Orthorhombic MoZn2 from first principles

MoZn2 was derived from MoPd2 (Cmcm) by replacing Pd by Zn.

VASP relaxed the cell in r2SCAN, with PBE PAW potentials (Zn, Mo_sv), a 450 eV cutoff, Gaussian smearing of 0.1 eV. A copy was also relaxed with the machine-learned potential PET-OMat-S.

Computing times, on virtual CPUs of a shared Intel Xeon server
Method | k-points | One run
r2SCAN (VASP) | 8×8×8 | not given
PET-OMat-S | n/a | under 1 s on 1 CPU
PBEsol+DMFT (w2dynamics) | 8×8×8 | 6.6 min on 8 CPUs
One run is the wall time to compute the 6-atom cell from scratch, at fixed geometry with those k-points, plus any analysis of its bands, orbitals and charges, which differs between methods. DMFT's k-points and times are for primitive cells, which can have fewer atoms, and one run covers its bands and all the iterations of its loop.

The cell's proportions changed by 30% as it relaxed. The density of states is a broadened average over interpolated bands, and can be 20% or more from the value at the Fermi level itself.

The crystal is orthorhombic (Cmcm). Its primitive cell in extended XYZ format, in Å:
6
Lattice="4.8191 -2.1639 0 4.8191 2.1639 0 0 0 4.1839" pbc="T T T"
Mo 4.819 -1.414 1.046
Mo 4.819 1.414 3.138
Zn 6.515 0.759 1.046
Zn 3.123 -0.759 3.138
Zn 6.515 -0.759 3.138
Zn 3.123 0.759 1.046

Method | Formation energy (eV/atom) | Volume per atom (Å³) | Bulk modulus (GPa) | Density of states at E_F (states/eV per atom)
r2SCAN | 0.129 | 14.54 | n/a | 0.42
PET-OMat-S | 0.132 | 14.96 | 124 | n/a

It has no band gap in r2SCAN, and the states at the Fermi level are mainly Mo d. Dynamical mean-field theory (PBEsol+DMFT in w2dynamics; U = 3.2 eV and J = 0.53 eV on Mo d) describes the paramagnet at 600 K. Such results depend on U and J. The paramagnet is a Fermi liquid. It has a mass enhancement of 1.1 and no large unscreened d moment.

At 0 K, PET-OMat-S finds no imaginary vibration in a supercell of 48 atoms. In r2SCAN it is unstable against its elements.